Relaxed structures: Be4TeO7

In Be4TeO7, one O atom in 28 (4-fold site) was replaced by P or Cl. All runs used one cell of 48 atoms, in which the atoms and the lattice relaxed.

P substituting for O (4-fold site) in Be4TeO7 (F-43m), 1 in 28, spin-polarized, relaxed in PBEsol (VASP):
{"group": "P-43m", "cell": {"a": 7.707}, "sites": [["Be", "4e", 0.1478, 0.1478, 0.8522], ["Be", "12i", 0.1258, 0.3818, 0.6182], ["O", "3c", 0, 0.5, 0.5], ["O", "12i", 0.0053, 0.2583, 0.7417], ["O", "12i", 0.2527, 0.2527, 0.5034], ["P", "1a", 0, 0, 0], ["Te", "4e", 0.2499, 0.2499, 0.2499]]}

Cl substituting for O (4-fold site) in Be4TeO7 (F-43m), 1 in 28, spin-polarized, relaxed in PBEsol (VASP):
{"group": "P-43m", "cell": {"a": 7.706}, "sites": [["Be", "4e", 0.1477, 0.1477, 0.8523], ["Be", "12i", 0.1249, 0.3803, 0.6197], ["Cl", "1a", 0, 0, 0], ["O", "3c", 0, 0.5, 0.5], ["O", "12i", 0.0063, 0.2553, 0.7447], ["O", "12i", 0.2517, 0.2517, 0.5049], ["Te", "4e", 0.2512, 0.2512, 0.2512]]}
